Relaxed structures: Bi2Ru2O7

In Bi2Ru2O7, every Ru atom was replaced by Ti, Rh or Sn. Each began in the structure of Bi2Ru2O7, and the atoms and the lattice relaxed within its symmetry.

Bi2Ru2O7 (Fd-3m), relaxed in LAK (VASP):
{"group": "Fd-3m", "origin": 2, "cell": {"a": 10.41}, "sites": [["Bi", "16c", 0, 0, 0], ["O", "8a", 0.125, 0.125, 0.125], ["O", "48f", 0.0794, 0.375, 0.875], ["Ru", "16d", 0, 0, 0.5]]}

Bi2Ti2O7 (Fd-3m), unstable to distortion according to a learned potential, relaxed in LDA (VASP):
{"group": "Fd-3m", "origin": 2, "cell": {"a": 10.219}, "sites": [["Bi", "16d", 0, 0, 0.5], ["O", "8b", 0.125, 0.125, 0.625], ["O", "48f", 0.0742, 0.375, 0.375], ["Ti", "16c", 0, 0, 0]]}

Bi2Ti2O7 (Fd-3m), unstable to distortion according to a learned potential, relaxed in LAK (VASP):
{"group": "Fd-3m", "origin": 2, "cell": {"a": 10.42}, "sites": [["Bi", "16d", 0, 0, 0.5], ["O", "8b", 0.125, 0.125, 0.625], ["O", "48f", 0.0736, 0.375, 0.375], ["Ti", "16c", 0, 0, 0]]}

Bi2Rh2O7 (Fd-3m), relaxed in r2SCAN (VASP):
{"group": "Fd-3m", "origin": 2, "cell": {"a": 10.285}, "sites": [["Bi", "16c", 0, 0, 0], ["O", "8a", 0.125, 0.125, 0.125], ["O", "48f", 0.0813, 0.375, 0.875], ["Rh", "16d", 0, 0, 0.5]]}

Bi2Rh2O7 (Fd-3m), relaxed in LDA (VASP):
{"group": "Fd-3m", "origin": 2, "cell": {"a": 10.166}, "sites": [["Bi", "16d", 0, 0, 0.5], ["O", "8b", 0.125, 0.125, 0.625], ["O", "48f", 0.0808, 0.375, 0.375], ["Rh", "16c", 0, 0, 0]]}

Bi2Rh2O7 (Fd-3m), relaxed in LAK (VASP):
{"group": "Fd-3m", "origin": 2, "cell": {"a": 10.401}, "sites": [["Bi", "16c", 0, 0, 0], ["O", "8a", 0.125, 0.125, 0.125], ["O", "48f", 0.0823, 0.375, 0.875], ["Rh", "16d", 0, 0, 0.5]]}

Bi2Sn2O7 (Fd-3m), unstable to distortion according to a learned potential, relaxed in LDA (VASP):
{"group": "Fd-3m", "origin": 2, "cell": {"a": 10.551}, "sites": [["Bi", "16c", 0, 0, 0], ["O", "8a", 0.125, 0.125, 0.125], ["O", "48f", 0.0825, 0.375, 0.875], ["Sn", "16d", 0, 0, 0.5]]}

Bi2Sn2O7 (Fd-3m), unstable to distortion according to a learned potential, relaxed in LAK (VASP):
{"group": "Fd-3m", "origin": 2, "cell": {"a": 10.701}, "sites": [["Bi", "16d", 0, 0, 0.5], ["O", "8b", 0.125, 0.125, 0.625], ["O", "48f", 0.0801, 0.375, 0.375], ["Sn", "16c", 0, 0, 0]]}

Bi2Sn2O7 (Fd-3m), held on the lattice of Bi2Ru2O7, relaxed in r2SCAN (VASP):
{"group": "Fd-3m", "origin": 2, "cell": {"a": 10.295}, "sites": [["Bi", "16d", 0, 0, 0.5], ["O", "8b", 0.125, 0.125, 0.625], ["O", "48f", 0.0831, 0.375, 0.375], ["Sn", "16c", 0, 0, 0]]}

Bi2Sn2O7 (Fd-3m), held on the lattice of Bi2Ru2O7, relaxed in LDA (VASP):
{"group": "Fd-3m", "origin": 2, "cell": {"a": 10.177}, "sites": [["Bi", "16d", 0, 0, 0.5], ["O", "8b", 0.125, 0.125, 0.625], ["O", "48f", 0.0846, 0.375, 0.375], ["Sn", "16c", 0, 0, 0]]}

Bi2Sn2O7 (Fd-3m), held on the lattice of Bi2Ru2O7, relaxed in LAK (VASP):
{"group": "Fd-3m", "origin": 2, "cell": {"a": 10.411}, "sites": [["Bi", "16d", 0, 0, 0.5], ["O", "8b", 0.125, 0.125, 0.625], ["O", "48f", 0.0819, 0.375, 0.375], ["Sn", "16c", 0, 0, 0]]}
